Relaxed structures: Sc10FeRu

In Sc10FeRu, every Fe atom was replaced by Mn or Co. Each began in the structure of Sc10FeRu, and the atoms and the lattice relaxed within its symmetry.

Sc10FeRu (P-1), relaxed in PBEsol:
{"group": "P-1", "cell": {"a": 5.746, "b": 6.483, "c": 7.704, "alpha": 102.14, "beta": 105.97, "gamma": 106.37}, "sites": [["Fe", "1f", 0.5, 0, 0.5], ["Ru", "1h", 0.5, 0.5, 0.5], ["Sc", "2i", 0.0019, 0.2512, 0.0034], ["Sc", "2i", 0.0978, 0.6212, 0.3686], ["Sc", "2i", 0.1004, 0.1121, 0.3669], ["Sc", "2i", 0.4572, 0.8145, 0.7857], ["Sc", "2i", 0.459, 0.3075, 0.7854]]}

Sc10MnRu (P-1), relaxed in HSE06:
{"group": "P-1", "cell": {"a": 5.85, "b": 6.626, "c": 7.914, "alpha": 102.1, "beta": 106.29, "gamma": 106.42}, "sites": [["Mn", "1f", 0.5, 0, 0.5], ["Ru", "1h", 0.5, 0.5, 0.5], ["Sc", "2i", 0.0004, 0.7499, 0.0001], ["Sc", "2i", 0.1002, 0.6191, 0.3678], ["Sc", "2i", 0.1004, 0.1147, 0.3671], ["Sc", "2i", 0.4557, 0.8116, 0.7777], ["Sc", "2i", 0.4577, 0.3058, 0.778]]}

Sc10CoRu (P-1), spin-polarized, relaxed in HSE06:
{"group": "P-1", "cell": {"a": 5.842, "b": 6.66, "c": 7.888, "alpha": 102.17, "beta": 105.9, "gamma": 106.56}, "sites": [["Co", "1f", 0.5, 0, 0.5], ["Ru", "1h", 0.5, 0.5, 0.5], ["Sc", "2i", 0.0051, 0.2542, 0.0054], ["Sc", "2i", 0.095, 0.6147, 0.3685], ["Sc", "2i", 0.0958, 0.1169, 0.3674], ["Sc", "2i", 0.4542, 0.8077, 0.7838], ["Sc", "2i", 0.4561, 0.3111, 0.784]]}
